Relaxed structures: TiTa6Nb2

Films of TiTa6Nb2 were cut with (0001) or (10-10) faces. Each has the bulk's composition, and bare surfaces. Indices refer to the conventional cell of the ordered crystal (P-3m1). The in-plane lattice was held at the bulk's, and all atoms relaxed.

TiTa6Nb2 (P-3m1), relaxed in BEEF-vdW (VASP):
{"group": "P-3m1", "cell": {"a": 4.674, "c": 8.637}, "sites": [["Nb", "2d", "1/3", "2/3", 0.5516], ["Ta", "2c", 0, 0, 0.3303], ["Ta", "2d", "1/3", "2/3", 0.2154], ["Ta", "2d", "1/3", "2/3", 0.8844], ["Ti", "1a", 0, 0, 0]]}

The (0001) surface of TiTa6Nb2 (P-3m1), 17.0 Å film, relaxed in r2SCAN (our DFT code):
18
Lattice="4.6467 0 0 -2.3234 4.0242 0 0 0 29.1689" pbc="T T F"
Nb 2.323 1.341 6.802
Ta 0 0 7.503
Ta 0 2.683 8.338
Ta 2.323 1.341 9.401
Ti 0 0 10.285
Ta 0 2.683 11.256
Ta 2.323 1.341 12.164
Ta 0 0 13.116
Nb 0 2.683 14.116
Nb 2.323 1.341 15.053
Ta 0 0 16.052
Ta 0 2.683 17.005
Ta 2.323 1.341 17.912
Ti 0 0 18.884
Ta 0 2.683 19.768
Ta 2.323 1.341 20.831
Ta 0 0 21.666
Nb 0 2.683 22.366

The (0001) surface of TiTa6Nb2 (P-3m1), 17.0 Å film, relaxed in PBEsol (our DFT code):
18
Lattice="4.614 0 0 -2.307 3.9958 0 0 0 29.1689" pbc="T T F"
Nb 2.307 1.332 6.869
Ta 0 0 7.559
Ta 0 2.664 8.393
Ta 2.307 1.332 9.456
Ti 0 0 10.323
Ta 0 2.664 11.277
Ta 2.307 1.332 12.196
Ta 0 0 13.132
Nb 0 2.664 14.117
Nb 2.307 1.332 15.052
Ta 0 0 16.037
Ta 0 2.664 16.973
Ta 2.307 1.332 17.892
Ti 0 0 18.845
Ta 0 2.664 19.713
Ta 2.307 1.332 20.776
Ta 0 0 21.61
Nb 0 2.664 22.3

The (0001) surface of TiTa6Nb2 (P-3m1), 17.0 Å film, relaxed in BEEF-vdW (VASP):
18
Lattice="4.6742 0 0 -2.3371 4.048 0 0 0 29.1689" pbc="T T F"
Nb 2.337 1.349 6.741
Ta 0 0 7.486
Ta 0 2.699 8.317
Ta 2.337 1.349 9.366
Ti 0 0 10.274
Ta 0 2.699 11.233
Ta 2.337 1.349 12.166
Ta 0 0 13.114
Nb 0 2.699 14.108
Nb 2.337 1.349 15.061
Ta 0 0 16.055
Ta 0 2.699 17.003
Ta 2.337 1.349 17.936
Ti 0 0 18.895
Ta 0 2.699 19.803
Ta 2.337 1.349 20.852
Ta 0 0 21.683
Nb 0 2.699 22.428

The (10-10) surface of TiTa6Nb2 (P-3m1), 8.0 Å film, relaxed in r2SCAN (our DFT code):
18
Lattice="4.6467 0 0 0 8.6212 0 0 0 19.6597" pbc="T T F"
Ta 0 1.656 6.59
Nb 0 4.54 6.724
Ta 0 7.502 6.72
Ti 2.323 0.066 7.792
Ta 2.323 2.862 7.802
Ta 2.323 5.788 7.808
Ta 0 0.93 9.15
Nb 0 3.808 9.184
Ta 0 6.707 9.19
Ta 2.323 1.914 10.469
Nb 2.323 4.813 10.476
Ta 2.323 7.691 10.51
Ta 0 2.834 11.852
Ta 0 5.76 11.857
Ti 0 8.555 11.868
Ta 2.323 1.119 12.94
Nb 2.323 4.081 12.935
Ta 2.323 6.965 13.07

The (10-10) surface of TiTa6Nb2 (P-3m1), 8.0 Å film, relaxed in PBEsol (our DFT code):
18
Lattice="4.614 0 0 0 8.5246 0 0 0 19.6597" pbc="T T F"
Ta 0 1.69 6.64
Nb 0 4.508 6.708
Ta 0 7.399 6.741
Ti 2.307 0.052 7.79
Ta 2.307 2.83 7.819
Ta 2.307 5.708 7.812
Ta 0 0.919 9.159
Nb 0 3.764 9.183
Ta 0 6.619 9.2
Ta 2.307 1.905 10.46
Nb 2.307 4.761 10.477
Ta 2.307 7.605 10.501
Ta 0 2.817 11.848
Ta 0 5.695 11.841
Ti 0 8.472 11.87
Ta 2.307 1.126 12.919
Nb 2.307 4.017 12.951
Ta 2.307 6.835 13.02

The (10-10) surface of TiTa6Nb2 (P-3m1), 8.0 Å film, relaxed in BEEF-vdW (VASP):
18
Lattice="4.6742 0 0 0 8.637 0 0 0 19.6597" pbc="T T F"
Ta 0 1.706 6.584
Nb 0 4.563 6.666
Ta 0 7.493 6.696
Ti 2.337 0.055 7.771
Ta 2.337 2.872 7.791
Ta 2.337 5.792 7.79
Ta 0 0.932 9.142
Nb 0 3.816 9.172
Ta 0 6.708 9.192
Ta 2.337 1.929 10.468
Nb 2.337 4.821 10.488
Ta 2.337 7.705 10.518
Ta 0 2.845 11.869
Ta 0 5.765 11.869
Ti 0 8.582 11.888
Ta 2.337 1.144 12.963
Nb 2.337 4.074 12.994
Ta 2.337 6.931 13.076
